Relaxed structures: Sr2AgGa4Ge3

In Sr2AgGa4Ge3, one Ge atom in 9 (4-fold site) was replaced by Al, Si or As. All runs used one cell of 30 atoms, in which the atoms and the lattice relaxed.

Sr2AgGa4Ge3 (C222), relaxed in PBEsol (VASP):
{"group": "C222", "cell": {"a": 6.421, "b": 6.513, "c": 10.185}, "sites": [["Ag", "2a", 0, 0, 0], ["Ga", "2c", 0, 0.5, 0.5], ["Ga", "2d", 0, 0, 0.5], ["Ga", "4k", 0.25, 0.25, 0.1274], ["Ge", "2b", 0, 0.5, 0], ["Ge", "4k", 0.25, 0.25, 0.3754], ["Sr", "4k", 0.25, 0.25, 0.752]]}

Sr2AgGa4Ge3 (C222), relaxed in SOGGA (VASP):
{"group": "C222", "cell": {"a": 6.384, "b": 6.47, "c": 10.158}, "sites": [["Ag", "2a", 0, 0, 0], ["Ga", "2c", 0, 0.5, 0.5], ["Ga", "2d", 0, 0, 0.5], ["Ga", "4k", 0.25, 0.25, 0.128], ["Ge", "2b", 0, 0.5, 0], ["Ge", "4k", 0.25, 0.25, 0.3753], ["Sr", "4k", 0.25, 0.25, 0.7515]]}

Al substituting for Ge (4-fold site) in Sr2AgGa4Ge3 (C222), 1 in 9, relaxed in r2SCAN (VASP):
{"group": "C222", "cell": {"a": 6.417, "b": 19.445, "c": 10.41}, "sites": [["Ag", "2b", 0, 0.5, 0], ["Ag", "4g", 0, 0.1611, 0], ["Al", "2a", 0, 0, 0], ["Ga", "2c", 0, 0.5, 0.5], ["Ga", "2d", 0, 0, 0.5], ["Ga", "4h", 0, 0.1686, 0.5], ["Ga", "4h", 0, 0.331, 0.5], ["Ga", "4k", 0.25, 0.25, 0.1221], ["Ga", "8l", 0.2454, 0.08, 0.8652], ["Ge", "4g", 0, 0.3388, 0], ["Ge", "4k", 0.25, 0.25, 0.3705], ["Ge", "8l", 0.249, 0.4156, 0.6224], ["Sr", "4k", 0.25, 0.25, 0.7583], ["Sr", "8l", 0.2488, 0.4154, 0.2534]]}

Al substituting for Ge (4-fold site) in Sr2AgGa4Ge3 (C222), 1 in 9, relaxed in PBEsol (VASP):
{"group": "C222", "cell": {"a": 6.375, "b": 19.312, "c": 10.334}, "sites": [["Ag", "2b", 0, 0.5, 0], ["Ag", "4g", 0, 0.1612, 0], ["Al", "2a", 0, 0, 0], ["Ga", "2c", 0, 0.5, 0.5], ["Ga", "2d", 0, 0, 0.5], ["Ga", "4h", 0, 0.1691, 0.5], ["Ga", "4h", 0, 0.3306, 0.5], ["Ga", "4k", 0.25, 0.25, 0.1205], ["Ga", "8l", 0.2461, 0.0801, 0.8653], ["Ge", "4g", 0, 0.3393, 0], ["Ge", "4k", 0.25, 0.25, 0.3684], ["Ge", "8l", 0.2492, 0.4154, 0.6226], ["Sr", "4k", 0.25, 0.25, 0.7583], ["Sr", "8l", 0.2491, 0.4155, 0.2537]]}

Al substituting for Ge (4-fold site) in Sr2AgGa4Ge3 (C222), 1 in 9, relaxed in SOGGA (VASP):
{"group": "C222", "cell": {"a": 6.337, "b": 19.215, "c": 10.3}, "sites": [["Ag", "2b", 0, 0.5, 0], ["Ag", "4g", 0, 0.161, 0], ["Al", "2a", 0, 0, 0], ["Ga", "2c", 0, 0.5, 0.5], ["Ga", "2d", 0, 0, 0.5], ["Ga", "4h", 0, 0.1693, 0.5], ["Ga", "4h", 0, 0.3305, 0.5], ["Ga", "4k", 0.25, 0.25, 0.1205], ["Ga", "8l", 0.2468, 0.0802, 0.8647], ["Ge", "4g", 0, 0.3392, 0], ["Ge", "4k", 0.25, 0.25, 0.3679], ["Ge", "8l", 0.2492, 0.4153, 0.6224], ["Sr", "4k", 0.25, 0.25, 0.7577], ["Sr", "8l", 0.2494, 0.4156, 0.2542]]}

Si substituting for Ge (4-fold site) in Sr2AgGa4Ge3 (C222), 1 in 9, relaxed in r2SCAN (VASP):
{"group": "C222", "cell": {"a": 6.444, "b": 19.588, "c": 10.278}, "sites": [["Ag", "2a", 0, 0, 0], ["Ag", "4g", 0, 0.3337, 0], ["Ga", "2c", 0, 0.5, 0.5], ["Ga", "2d", 0, 0, 0.5], ["Ga", "4h", 0, 0.1669, 0.5], ["Ga", "4h", 0, 0.333, 0.5], ["Ga", "4k", 0.25, 0.25, 0.8733], ["Ga", "8l", 0.2431, 0.4191, 0.1276], ["Ge", "4g", 0, 0.1639, 0], ["Ge", "4k", 0.25, 0.25, 0.6249], ["Ge", "8l", 0.2489, 0.4168, 0.3755], ["Si", "2b", 0, 0.5, 0], ["Sr", "4k", 0.25, 0.25, 0.2454], ["Sr", "8l", 0.2483, 0.0836, 0.7518]]}

Si substituting for Ge (4-fold site) in Sr2AgGa4Ge3 (C222), 1 in 9, relaxed in PBEsol (VASP):
{"group": "C222", "cell": {"a": 6.403, "b": 19.484, "c": 10.188}, "sites": [["Ag", "2a", 0, 0, 0], ["Ag", "4g", 0, 0.3337, 0], ["Ga", "2c", 0, 0.5, 0.5], ["Ga", "2d", 0, 0, 0.5], ["Ga", "4h", 0, 0.1668, 0.5], ["Ga", "4h", 0, 0.3331, 0.5], ["Ga", "4k", 0.25, 0.25, 0.8739], ["Ga", "8l", 0.2431, 0.419, 0.1269], ["Ge", "4g", 0, 0.1641, 0], ["Ge", "4k", 0.25, 0.25, 0.6255], ["Ge", "8l", 0.2492, 0.4168, 0.3747], ["Si", "2b", 0, 0.5, 0], ["Sr", "4k", 0.25, 0.25, 0.2459], ["Sr", "8l", 0.2486, 0.0834, 0.7519]]}

Si substituting for Ge (4-fold site) in Sr2AgGa4Ge3 (C222), 1 in 9, relaxed in SOGGA (VASP):
{"group": "C222", "cell": {"a": 6.364, "b": 19.363, "c": 10.161}, "sites": [["Ag", "2a", 0, 0, 0], ["Ag", "4g", 0, 0.3339, 0], ["Ga", "2c", 0, 0.5, 0.5], ["Ga", "2d", 0, 0, 0.5], ["Ga", "4h", 0, 0.1669, 0.5], ["Ga", "4h", 0, 0.333, 0.5], ["Ga", "4k", 0.25, 0.25, 0.8738], ["Ga", "8l", 0.2433, 0.419, 0.1275], ["Ge", "4g", 0, 0.1641, 0], ["Ge", "4k", 0.25, 0.25, 0.626], ["Ge", "8l", 0.2493, 0.4167, 0.3747], ["Si", "2b", 0, 0.5, 0], ["Sr", "4k", 0.25, 0.25, 0.2463], ["Sr", "8l", 0.2488, 0.0834, 0.7514]]}

As substituting for Ge (4-fold site) in Sr2AgGa4Ge3 (C222), 1 in 9, relaxed in r2SCAN (VASP):
{"group": "C222", "cell": {"a": 6.526, "b": 19.636, "c": 10.219}, "sites": [["Ag", "2a", 0, 0, 0], ["Ag", "4g", 0, 0.332, 0], ["As", "2b", 0, 0.5, 0], ["Ga", "2c", 0, 0.5, 0.5], ["Ga", "2d", 0, 0, 0.5], ["Ga", "4h", 0, 0.1656, 0.5], ["Ga", "4h", 0, 0.3342, 0.5], ["Ga", "4k", 0.25, 0.25, 0.8683], ["Ga", "8l", 0.2416, 0.0864, 0.126], ["Ge", "4g", 0, 0.1708, 0], ["Ge", "4k", 0.25, 0.25, 0.6213], ["Ge", "8l", 0.25, 0.4169, 0.3757], ["Sr", "4k", 0.25, 0.25, 0.2504], ["Sr", "8l", 0.2478, 0.4174, 0.755]]}

As substituting for Ge (4-fold site) in Sr2AgGa4Ge3 (C222), 1 in 9, relaxed in PBEsol (VASP):
{"group": "C222", "cell": {"a": 6.484, "b": 19.51, "c": 10.132}, "sites": [["Ag", "2a", 0, 0, 0], ["Ag", "4g", 0, 0.3317, 0], ["As", "2b", 0, 0.5, 0], ["Ga", "2c", 0, 0.5, 0.5], ["Ga", "2d", 0, 0, 0.5], ["Ga", "4h", 0, 0.1654, 0.5], ["Ga", "4h", 0, 0.3346, 0.5], ["Ga", "4k", 0.25, 0.25, 0.868], ["Ga", "8l", 0.2425, 0.0863, 0.1248], ["Ge", "4g", 0, 0.171, 0], ["Ge", "4k", 0.25, 0.25, 0.6208], ["Ge", "8l", 0.25, 0.4171, 0.3747], ["Sr", "4k", 0.25, 0.25, 0.2511], ["Sr", "8l", 0.2483, 0.4173, 0.7548]]}

As substituting for Ge (4-fold site) in Sr2AgGa4Ge3 (C222), 1 in 9, relaxed in SOGGA (VASP):
{"group": "C222", "cell": {"a": 6.438, "b": 19.403, "c": 10.105}, "sites": [["Ag", "2a", 0, 0, 0], ["Ag", "4g", 0, 0.3316, 0], ["As", "2b", 0, 0.5, 0], ["Ga", "2c", 0, 0.5, 0.5], ["Ga", "2d", 0, 0, 0.5], ["Ga", "4h", 0, 0.1653, 0.5], ["Ga", "4h", 0, 0.3346, 0.5], ["Ga", "4k", 0.25, 0.25, 0.8676], ["Ga", "8l", 0.2428, 0.0862, 0.1251], ["Ge", "4g", 0, 0.171, 0], ["Ge", "4k", 0.25, 0.25, 0.6209], ["Ge", "8l", 0.2498, 0.4171, 0.3743], ["Sr", "4k", 0.25, 0.25, 0.2516], ["Sr", "8l", 0.2486, 0.4172, 0.7541]]}
